Relaxed structures: CePtSn

In CePtSn, every Ce atom was replaced by La or Nd. Each began in the structure of CePtSn, and the atoms and the lattice relaxed within its symmetry.

CePtSn (Pnma), spin-polarized, relaxed in PBEsol (VASP):
{"group": "Pnma", "cell": {"a": 7.246, "b": 4.576, "c": 7.986}, "sites": [["Ce", "4c", 0.011, 0.25, 0.3038], ["Pt", "4c", 0.2206, 0.75, 0.0885], ["Sn", "4c", 0.1755, 0.25, 0.9153]]}

LaPtSn (Pnma), relaxed in PBEsol (VASP):
{"group": "Pnma", "cell": {"a": 7.498, "b": 4.654, "c": 8.032}, "sites": [["La", "4c", 0.0157, 0.25, 0.3071], ["Pt", "4c", 0.2098, 0.75, 0.0921], ["Sn", "4c", 0.1728, 0.25, 0.9174]]}

LaPtSn (Pnma), held on the lattice of CePtSn, relaxed in PBEsol (VASP):
{"group": "Pnma", "cell": {"a": 7.246, "b": 4.576, "c": 7.985}, "sites": [["La", "4c", 0.0135, 0.25, 0.308], ["Pt", "4c", 0.2137, 0.75, 0.094], ["Sn", "4c", 0.1724, 0.25, 0.9187]]}
